Relaxed structures: CdZn2SeTe2

Films of CdZn2SeTe2 with (100) faces were cut to different thicknesses. Each has the bulk's composition, and bare surfaces. Indices refer to the conventional cell of the ordered crystal (I-4m2). The in-plane lattice was held at the bulk's, and all atoms relaxed.

CdZn2SeTe2 (I-4m2), relaxed in HSE06 (our DFT code):
{"group": "I-4m2", "cell": {"a": 4.333, "c": 18.478}, "sites": [["Cd", "2a", 0, 0, 0], ["Se", "2c", 0, 0.5, 0.25], ["Te", "4f", 0, 0.5, 0.5962], ["Zn", "4e", 0, 0, 0.3214]]}

CdZn2SeTe2 (I-4m2), relaxed in r2SCAN+D4 (our DFT code):
{"group": "I-4m2", "cell": {"a": 4.295, "c": 18.349}, "sites": [["Cd", "2a", 0, 0, 0], ["Se", "2c", 0, 0.5, 0.25], ["Te", "4f", 0, 0.5, 0.597], ["Zn", "4e", 0, 0, 0.3208]]}

CdZn2SeTe2 (I-4m2), relaxed in PBEsol+D3 (SIESTA):
{"group": "I-4m2", "cell": {"a": 4.295, "c": 18.13}, "sites": [["Cd", "2a", 0, 0, 0], ["Se", "2c", 0, 0.5, 0.25], ["Te", "4f", 0, 0.5, 0.596], ["Zn", "4e", 0, 0, 0.3209]]}

The (100) surface of CdZn2SeTe2 (I-4m2), 4.3 Å film, relaxed in HSE06 (our DFT code):
12
Lattice="4.3294 0 0 0 18.5046 0 0 0 15.1406" pbc="T T F"
Te 0 16.655 6.046
Te 0 10.662 6.068
Se 0 4.388 6.729
Zn 2.165 15.541 6.984
Cd 2.165 9.445 7.258
Zn 2.165 3.448 7.495
Zn 0 12.701 7.646
Cd 0 0.193 7.883
Zn 0 6.288 8.156
Se 2.165 13.641 8.411
Te 2.165 1.41 9.073
Te 2.165 7.403 9.095

The (100) surface of CdZn2SeTe2 (I-4m2), 4.3 Å film, relaxed in PBEsol (our DFT code):
12
Lattice="4.2813 0 0 0 18.2509 0 0 0 15.1406" pbc="T T F"
Te 0 16.41 6.04
Te 0 10.524 6.08
Se 0 4.334 6.695
Zn 2.141 15.323 7.002
Cd 2.141 9.315 7.283
Zn 2.141 3.41 7.484
Zn 0 12.535 7.657
Cd 0 0.189 7.858
Zn 0 6.198 8.138
Se 2.141 13.46 8.446
Te 2.141 1.398 9.06
Te 2.141 7.284 9.101

The (100) surface of CdZn2SeTe2 (I-4m2), 4.3 Å film, relaxed in r2SCAN (our DFT code):
12
Lattice="4.3132 0 0 0 18.4257 0 0 0 15.1406" pbc="T T F"
Te 0 16.56 6.049
Te 0 10.633 6.074
Se 0 4.369 6.715
Zn 2.157 15.468 7
Cd 2.157 9.411 7.277
Zn 2.157 3.443 7.488
Zn 0 12.655 7.653
Cd 0 0.198 7.864
Zn 0 6.255 8.141
Se 2.157 13.582 8.425
Te 2.157 1.42 9.067
Te 2.157 7.348 9.092

The (100) surface of CdZn2SeTe2 (I-4m2), 4.3 Å film, relaxed in r2SCAN+D4 (our DFT code):
12
Lattice="4.2954 0 0 0 18.3504 0 0 0 15.1406" pbc="T T F"
Te 0 16.5 6.042
Te 0 10.591 6.052
Se 0 4.349 6.711
Zn 2.148 15.404 6.998
Cd 2.148 9.37 7.267
Zn 2.148 3.425 7.497
Zn 0 12.6 7.644
Cd 0 0.195 7.873
Zn 0 6.229 8.142
Se 2.148 13.524 8.429
Te 2.148 1.415 9.089
Te 2.148 7.325 9.099

The (100) surface of CdZn2SeTe2 (I-4m2), 4.3 Å film, relaxed in PBEsol+D3 (SIESTA):
12
Lattice="4.2954 0 0 0 18.1298 0 0 0 15.1406" pbc="T T F"
Te 0 10.446 6.012
Te 0 16.296 5.995
Se 0 4.291 6.581
Zn 2.148 15.229 7.066
Cd 2.148 9.276 7.303
Zn 2.148 3.384 7.486
Zn 0 12.449 7.655
Cd 0 0.211 7.837
Zn 0 6.164 8.075
Se 2.148 13.356 8.56
Te 2.148 1.381 9.128
Te 2.148 7.231 9.146

The (100) surface of CdZn2SeTe2 (I-4m2), 6.4 Å film, relaxed in HSE06 (our DFT code):
18
Lattice="4.3294 0 0 0 18.5046 0 0 0 17.2812" pbc="T T F"
Te 0 16.667 6.211
Te 0 11.103 6.263
Se 0 4.57 6.491
Cd 2.165 9.542 6.872
Zn 2.165 3.483 6.951
Zn 2.165 15.45 6.961
Te 2.165 1.48 8.641
Zn 0 5.787 8.641
Te 2.165 7.387 8.641
Zn 0 12.305 8.641
Se 2.165 13.697 8.641
Cd 0 18.135 8.641
Zn 2.165 3.483 10.33
Zn 2.165 15.45 10.32
Cd 2.165 9.542 10.41
Se 0 4.57 10.79
Te 0 11.103 11.018
Te 0 16.667 11.071

The (100) surface of CdZn2SeTe2 (I-4m2), 6.4 Å film, relaxed in PBEsol (our DFT code):
18
Lattice="4.2813 0 0 0 18.2509 0 0 0 17.2812" pbc="T T F"
Te 0 16.439 6.213
Te 0 10.975 6.278
Se 0 4.513 6.498
Cd 2.141 9.428 6.933
Zn 2.141 3.442 7.002
Zn 2.141 15.253 7.003
Te 2.141 1.433 8.641
Zn 0 5.682 8.641
Te 2.141 7.257 8.641
Zn 0 12.129 8.641
Se 2.141 13.497 8.641
Cd 0 17.85 8.641
Zn 2.141 3.442 10.28
Cd 2.141 9.428 10.348
Zn 2.141 15.253 10.279
Se 0 4.513 10.783
Te 0 10.975 11.003
Te 0 16.439 11.068

The (100) surface of CdZn2SeTe2 (I-4m2), 6.4 Å film, relaxed in r2SCAN (our DFT code):
18
Lattice="4.3132 0 0 0 18.4257 0 0 0 17.2812" pbc="T T F"
Te 0 16.576 6.201
Te 0 11.084 6.269
Se 0 4.544 6.501
Cd 2.157 9.521 6.905
Zn 2.157 3.474 6.983
Zn 2.157 15.387 6.978
Te 2.157 1.461 8.641
Zn 0 5.75 8.641
Te 2.157 7.34 8.641
Zn 0 12.262 8.641
Se 2.157 13.641 8.641
Cd 0 18.025 8.641
Zn 2.157 3.474 10.299
Zn 2.157 15.387 10.303
Cd 2.157 9.521 10.377
Se 0 4.544 10.78
Te 0 11.084 11.013
Te 0 16.576 11.08

The (100) surface of CdZn2SeTe2 (I-4m2), 6.4 Å film, relaxed in r2SCAN+D4 (our DFT code):
18
Lattice="4.2954 0 0 0 18.3504 0 0 0 17.2812" pbc="T T F"
Te 0 16.512 6.195
Te 0 11.051 6.266
Se 0 4.528 6.498
Cd 2.148 9.483 6.905
Zn 2.148 3.455 6.982
Zn 2.148 15.321 6.975
Te 2.148 1.45 8.641
Zn 0 5.722 8.641
Te 2.148 7.31 8.641
Zn 0 12.212 8.641
Se 2.148 13.586 8.641
Cd 0 17.939 8.641
Zn 2.148 3.455 10.299
Zn 2.148 15.321 10.306
Cd 2.148 9.483 10.376
Se 0 4.528 10.783
Te 0 11.051 11.015
Te 0 16.512 11.086

The (100) surface of CdZn2SeTe2 (I-4m2), 6.4 Å film, relaxed in PBEsol+D3 (SIESTA):
18
Lattice="4.2954 0 0 0 18.1298 0 0 0 17.2812" pbc="T T F"
Te 0 16.353 6.143
Te 0 10.958 6.21
Se 0 4.511 6.44
Cd 2.148 9.393 6.893
Zn 2.148 3.397 6.985
Zn 2.148 15.123 6.961
Te 2.148 1.366 8.641
Zn 0 5.632 8.641
Te 2.148 7.237 8.641
Zn 0 12.026 8.641
Se 2.148 13.385 8.641
Cd 0 17.649 8.641
Zn 2.148 3.397 10.296
Zn 2.148 15.123 10.32
Cd 2.148 9.393 10.388
Se 0 4.511 10.841
Te 0 10.958 11.071
Te 0 16.353 11.138

The (100) surface of CdZn2SeTe2 (I-4m2), 8.6 Å film, relaxed in HSE06 (our DFT code):
24
Lattice="4.3294 0 0 0 18.5046 0 0 0 19.4219" pbc="T T F"
Te 0 16.471 6.204
Te 0 11.253 6.282
Se 0 4.585 6.361
Zn 2.165 3.549 6.922
Cd 2.165 9.723 7.001
Zn 2.165 15.393 7.168
Zn 0 5.911 8.412
Cd 0 18.247 8.362
Te 2.165 1.545 8.591
Te 2.165 7.468 8.596
Zn 0 12.397 8.644
Se 2.165 13.737 8.925
Se 0 4.484 10.497
Zn 2.165 3.145 10.778
Te 0 10.797 10.831
Te 0 16.72 10.826
Zn 2.165 15.163 11.01
Cd 2.165 8.994 11.06
Zn 0 6.141 12.254
Cd 0 0.471 12.421
Zn 0 12.801 12.5
Te 2.165 2.001 13.14
Se 2.165 13.837 13.061
Te 2.165 7.219 13.218

The (100) surface of CdZn2SeTe2 (I-4m2), 8.6 Å film, relaxed in PBEsol (our DFT code):
24
Lattice="4.2813 0 0 0 18.2509 0 0 0 19.4219" pbc="T T F"
Te 0 16.236 6.22
Te 0 11.126 6.306
Se 0 4.531 6.377
Zn 2.141 3.514 6.977
Cd 2.141 9.613 7.07
Zn 2.141 15.193 7.214
Zn 0 5.817 8.425
Cd 0 17.975 8.378
Te 2.141 1.516 8.612
Te 2.141 7.35 8.612
Zn 0 12.222 8.659
Se 2.141 13.539 8.943
Se 0 4.413 10.479
Zn 2.141 3.096 10.763
Te 0 10.641 10.809
Te 0 16.475 10.81
Cd 2.141 8.85 11.043
Zn 2.141 14.942 10.997
Zn 0 6.068 12.208
Cd 0 0.488 12.352
Zn 0 12.64 12.445
Se 2.141 13.656 13.045
Te 2.141 2.001 13.116
Te 2.141 7.11 13.202

The (100) surface of CdZn2SeTe2 (I-4m2), 8.6 Å film, relaxed in r2SCAN (our DFT code):
24
Lattice="4.3132 0 0 0 18.4257 0 0 0 19.4219" pbc="T T F"
Te 0 16.373 6.207
Te 0 11.247 6.292
Se 0 4.557 6.372
Zn 2.157 3.542 6.952
Cd 2.157 9.715 7.037
Zn 2.157 15.322 7.189
Zn 0 5.878 8.411
Cd 0 18.144 8.371
Te 2.157 1.535 8.599
Te 2.157 7.425 8.582
Zn 0 12.35 8.657
Se 2.157 13.679 8.94
Se 0 4.467 10.482
Zn 2.157 3.137 10.765
Te 0 10.748 10.823
Te 0 16.637 10.839
Zn 2.157 15.091 11.01
Cd 2.157 8.931 11.051
Zn 0 6.11 12.233
Cd 0 0.502 12.385
Zn 0 12.754 12.47
Te 2.157 2.034 13.13
Se 2.157 13.77 13.05
Te 2.157 7.16 13.214

The (100) surface of CdZn2SeTe2 (I-4m2), 8.6 Å film, relaxed in r2SCAN+D4 (our DFT code):
24
Lattice="4.2954 0 0 0 18.3504 0 0 0 19.4219" pbc="T T F"
Te 0 16.298 6.207
Te 0 11.221 6.293
Se 0 4.537 6.367
Zn 2.148 3.522 6.957
Cd 2.148 9.686 7.048
Zn 2.148 15.253 7.197
Zn 0 5.854 8.404
Cd 0 18.06 8.371
Te 2.148 1.524 8.605
Te 2.148 7.397 8.583
Zn 0 12.302 8.662
Se 2.148 13.624 8.953
Se 0 4.449 10.468
Zn 2.148 3.126 10.76
Te 0 10.699 10.817
Te 0 16.572 10.839
Zn 2.148 15.029 11.017
Cd 2.148 8.885 11.051
Zn 0 6.078 12.224
Cd 0 0.511 12.374
Zn 0 12.697 12.465
Te 2.148 2.046 13.129
Se 2.148 13.713 13.055
Te 2.148 7.123 13.215

The (100) surface of CdZn2SeTe2 (I-4m2), 8.6 Å film, relaxed in PBEsol+D3 (SIESTA):
24
Lattice="4.2954 0 0 0 18.1298 0 0 0 19.4219" pbc="T T F"
Se 0 4.488 6.216
Te 0 15.968 6.196
Te 0 11.251 6.314
Zn 2.148 3.473 6.951
Cd 2.148 9.734 7.158
Zn 2.148 14.976 7.314
Zn 0 5.841 8.246
Cd 0 17.752 8.319
Te 2.148 1.412 8.567
Te 2.148 7.364 8.569
Zn 0 12.159 8.761
Se 2.148 13.426 9.156
Se 0 4.361 10.266
Zn 2.148 3.094 10.66
Te 0 10.477 10.855
Te 0 16.429 10.853
Cd 2.148 8.687 11.103
Zn 2.148 14.906 11.176
Zn 0 5.911 12.108
Cd 0 0.669 12.264
Zn 0 12.538 12.471
Te 2.148 2.186 13.108
Te 2.148 6.903 13.226
Se 2.148 13.553 13.206

The (100) surface of CdZn2SeTe2 (I-4m2), 10.7 Å film, relaxed in HSE06 (our DFT code):
30
Lattice="4.3294 0 0 0 18.5046 0 0 0 21.5625" pbc="T T F"
Te 0 11.17 6.214
Te 0 16.633 6.154
Se 0 4.649 6.504
Cd 2.165 9.645 6.917
Zn 2.165 3.597 6.975
Zn 2.165 15.506 7.051
Cd 0 18.292 8.418
Zn 0 12.423 8.532
Te 2.165 1.587 8.613
Zn 0 5.864 8.642
Te 2.165 7.425 8.57
Se 2.165 13.757 8.721
Zn 2.165 3.131 10.781
Se 0 4.518 10.781
Cd 2.165 9.163 10.781
Te 0 10.953 10.781
Zn 2.165 15.144 10.781
Te 0 16.694 10.781
Se 2.165 13.757 12.841
Te 2.165 1.587 12.95
Zn 0 5.864 12.921
Te 2.165 7.425 12.993
Zn 0 12.423 13.03
Cd 0 18.292 13.144
Zn 2.165 15.506 14.511
Zn 2.165 3.597 14.588
Cd 2.165 9.645 14.645
Se 0 4.649 15.058
Te 0 11.17 15.348
Te 0 16.633 15.408

The (100) surface of CdZn2SeTe2 (I-4m2), 10.7 Å film, relaxed in PBEsol (our DFT code):
30
Lattice="4.2813 0 0 0 18.2509 0 0 0 21.5625" pbc="T T F"
Te 0 16.403 6.18
Te 0 11.036 6.256
Se 0 4.604 6.537
Zn 2.141 3.566 7.041
Cd 2.141 9.53 7.008
Zn 2.141 15.31 7.11
Cd 0 18.022 8.44
Te 2.141 1.555 8.637
Te 2.141 7.302 8.603
Zn 0 12.255 8.557
Zn 0 5.766 8.676
Se 2.141 13.564 8.748
Zn 2.141 3.075 10.781
Se 0 4.437 10.781
Cd 2.141 9.038 10.781
Te 0 10.814 10.781
Zn 2.141 14.934 10.781
Te 0 16.455 10.781
Se 2.141 13.564 12.815
Te 2.141 1.555 12.925
Zn 0 5.766 12.887
Te 2.141 7.302 12.96
Zn 0 12.255 13.005
Cd 0 18.022 13.122
Zn 2.141 3.566 14.522
Zn 2.141 15.31 14.452
Cd 2.141 9.53 14.555
Se 0 4.604 15.026
Te 0 11.036 15.306
Te 0 16.403 15.383

The (100) surface of CdZn2SeTe2 (I-4m2), 10.7 Å film, relaxed in r2SCAN (our DFT code):
30
Lattice="4.3132 0 0 0 18.4257 0 0 0 21.5625" pbc="T T F"
Te 0 11.154 6.23
Te 0 16.536 6.154
Se 0 4.628 6.523
Zn 2.157 3.594 7.01
Cd 2.157 9.63 6.966
Zn 2.157 15.438 7.074
Cd 0 18.197 8.417
Zn 0 12.381 8.545
Te 2.157 1.58 8.621
Te 2.157 7.378 8.574
Zn 0 5.827 8.654
Se 2.157 13.701 8.735
Zn 2.157 3.113 10.781
Se 0 4.492 10.781
Cd 2.157 9.119 10.781
Te 0 10.917 10.781
Zn 2.157 15.077 10.781
Te 0 16.61 10.781
Se 2.157 13.701 12.827
Te 2.157 1.58 12.942
Zn 0 5.827 12.908
Te 2.157 7.378 12.988
Zn 0 12.381 13.017
Cd 0 18.197 13.145
Zn 2.157 15.438 14.488
Zn 2.157 3.594 14.553
Cd 2.157 9.63 14.597
Se 0 4.628 15.04
Te 0 11.154 15.332
Te 0 16.536 15.408

The (100) surface of CdZn2SeTe2 (I-4m2), 10.7 Å film, relaxed in r2SCAN+D4 (our DFT code):
30
Lattice="4.2954 0 0 0 18.3504 0 0 0 21.5625" pbc="T T F"
Te 0 11.12 6.236
Te 0 16.469 6.156
Se 0 4.613 6.525
Zn 2.148 3.577 7.016
Cd 2.148 9.593 6.978
Zn 2.148 15.372 7.082
Cd 0 18.117 8.421
Te 2.148 1.571 8.629
Te 2.148 7.347 8.582
Zn 0 12.331 8.552
Zn 0 5.8 8.661
Se 2.148 13.645 8.744
Zn 2.148 3.099 10.781
Se 0 4.471 10.781
Cd 2.148 9.08 10.781
Te 0 10.874 10.781
Zn 2.148 15.018 10.781
Te 0 16.545 10.781
Se 2.148 13.645 12.818
Te 2.148 1.571 12.934
Zn 0 5.8 12.902
Te 2.148 7.347 12.981
Zn 0 12.331 13.01
Cd 0 18.117 13.142
Zn 2.148 3.577 14.547
Zn 2.148 15.372 14.48
Cd 2.148 9.593 14.584
Se 0 4.613 15.038
Te 0 11.12 15.327
Te 0 16.469 15.407

The (100) surface of CdZn2SeTe2 (I-4m2), 10.7 Å film, relaxed in PBEsol+D3 (SIESTA):
30
Lattice="4.2954 0 0 0 18.1298 0 0 0 21.5625" pbc="T T F"
Te 0 16.31 6.115
Te 0 11.03 6.178
Se 0 4.602 6.459
Zn 2.148 3.541 7.028
Cd 2.148 9.548 7.026
Zn 2.148 15.204 7.109
Cd 0 17.871 8.423
Zn 0 12.16 8.548
Te 2.148 1.513 8.633
Te 2.148 7.264 8.567
Zn 0 5.714 8.659
Se 2.148 13.444 8.751
Zn 2.148 3.044 10.781
Se 0 4.396 10.781
Cd 2.148 8.924 10.781
Te 0 10.696 10.781
Zn 2.148 14.809 10.781
Te 0 16.339 10.781
Se 2.148 13.444 12.812
Te 2.148 1.513 12.929
Zn 0 5.714 12.904
Te 2.148 7.264 12.995
Zn 0 12.16 13.015
Cd 0 17.871 13.139
Zn 2.148 3.541 14.534
Cd 2.148 9.548 14.536
Zn 2.148 15.204 14.454
Se 0 4.602 15.103
Te 0 11.03 15.385
Te 0 16.31 15.448
